Monoclinic Ta4Ge3Si5 from first principles

This crystal was built from W4Ge3Si5 (Cm; itself made from WSi2 by substitution) by replacing W by Ta.

The geometry is from PBEsol (420 eV cutoff) under symmetry constraints. Values from the machine-learned potential MACE-MPA-0 follow a separate relaxation.

Computing times, on virtual CPUs of a shared Intel Xeon (Granite Rapids) server
Method | k-points | One run
PBEsol | 11×11×3 | 2.9 min on 2 CPUs
r2SCAN | 11×11×3 | 5 min on 1 CPU
MACE-MPA-0 | n/a | under 1 s on 1 CPU
One run is the wall time to compute the 12-atom cell from scratch, at fixed geometry with those k-points, plus any analysis of its bands, orbitals and charges, which differs between methods.

The density of states is a broadened average over interpolated bands, and can be 20% or more from the value at the Fermi level itself.

The crystal is monoclinic (Cm). Its primitive cell in extended XYZ format, in Å:
12
Lattice="4.4474 -1.6445 -0.0487 4.4474 1.6445 -0.0487 -3.8684 0 12.3027" pbc="T T T"
Si 6.319 0 0.962
Si 5.084 0 5.103
Si -0.015 0 7.151
Si 6.307 0 8.112
Si 1.207 0 10.147
Ge 3.796 0 1.966
Ge -1.271 0 4.15
Ge -1.339 0 11.238
Ta -3.857 0 12.268
Ta 1.259 0 3.067
Ta 2.52 0 6.151
Ta 3.767 0 9.116

At 0 K, MACE-MPA-0 finds no imaginary vibration in a supercell of 48 atoms.

Property | Method and value
Formation energy (eV/atom) | PBEsol gives −0.408, MACE-MPA-0 gives −0.305
Volume per atom (Å³) | PBEsol gives 14.94, MACE-MPA-0 gives 15.27
Bulk modulus (GPa) | MACE-MPA-0 gives 163
Density of states within 0.4 eV of E_F (states/eV per atom) | PBEsol gives 0.28

It has no band gap in PBEsol, and the states at the Fermi level are mainly Ta d.